Relaxed structures: ZrWN2

In ZrWN2 at 7.5 GPa, every Zr atom was replaced by Ti or Hf. Each began in the structure of ZrWN2, and the atoms and the lattice relaxed at 7.5 GPa within its symmetry.

TiWN2 (P-6m2), at 7.5 GPa, relaxed in PBEsol (VASP):
{"group": "P-6m2", "cell": {"a": 2.849, "c": 5.375}, "sites": [["N", "2i", "2/3", "1/3", 0.2542], ["Ti", "1a", 0, 0, 0], ["W", "1d", "1/3", "2/3", 0.5]]}

HfWN2 (P-6m2), at 7.5 GPa, relaxed in PBEsol (VASP) (doubtful):
{"group": "P-6m2", "cell": {"a": 2.923, "c": 5.614}, "sites": [["Hf", "1a", 0, 0, 0], ["N", "2i", "2/3", "1/3", 0.2704], ["W", "1d", "1/3", "2/3", 0.5]]}
